CrCo8 (I4/mmm)

The starting structure is a calculated one from the Alexandria database (agm002266207).

Structure relaxed by PBEsol in the program GPAW. Also run on that structure: HLE17 (VASP). Relaxed separately: the machine-learned potential SevenNet-0.

Computing times, on virtual CPUs of a shared Intel Xeon server
Method | k-points | One run
PBEsol (GPAW) | 9×9×9 | 5.4 min on 8 CPUs
r2SCAN (VASP) | 9×9×9 | not given
HLE17 (VASP) | 9×9×9 | not given
SevenNet-0 | n/a | under 1 s on 1 CPU
PBEsol+DMFT (w2dynamics) | 10×10×10 | not given
One run is the wall time to compute the 9-atom cell from scratch, at fixed geometry with those k-points, plus any analysis of its bands, orbitals and charges, which differs between methods. DMFT's k-points and times are for primitive cells, which can have fewer atoms, and one run covers its bands and all the iterations of its loop.

HLE17 is the meta-GGA TPSS with its exchange raised by a quarter and its correlation halved, for band gaps. The density of states is a broadened average over interpolated bands, and can be 20% or more from the value at the Fermi level itself. Bulk CrCo8 was computed with parallel spins. At its relaxed geometry under PBEsol, one antiparallel start ends about 55 meV per magnetic atom higher, and no other order was tried. The k-mesh alone can make changes of about 3% in the density of states, so its trend here is hardly resolved.

data_CrCo8
_symmetry_space_group_name_H-M 'I4/mmm'
_symmetry_Int_Tables_number 139
_cell_length_a 7.36
_cell_length_b 7.36
_cell_length_c 3.47
_cell_angle_alpha 90
_cell_angle_beta 90
_cell_angle_gamma 90
loop_
_atom_site_label
_atom_site_fract_x
_atom_site_fract_y
_atom_site_fract_z
Cr1 0 0 0
Co1 0.3333 0.3333 0
Co2 0 0.3335 0

At 0 K, SevenNet-0 finds no imaginary vibration in a supercell of 72 atoms.

Property | Method and value
Formation energy (eV/atom) | SevenNet-0 gives −0.016
Spin moment per atom (μB) | HLE17 gives 1.87
Volume per atom (Å³) | SevenNet-0 gives 10.67
Bulk modulus (GPa) | SevenNet-0 gives 123
Density of states at E_F (states/eV per atom) | HLE17 gives 0.72

The force field MEAM disagrees on the bulk modulus, giving 195 GPa. Dynamical mean-field theory (PBEsol+DMFT in w2dynamics; U = 7.3 eV and J = 0.88 eV on Co d; U = 4.5 eV and J = 0.7 eV on Cr d) describes the paramagnet at 600 K. Such results depend on U and J. The paramagnet is a Fermi liquid. It has a mass enhancement of 1.8 and no large unscreened d moment.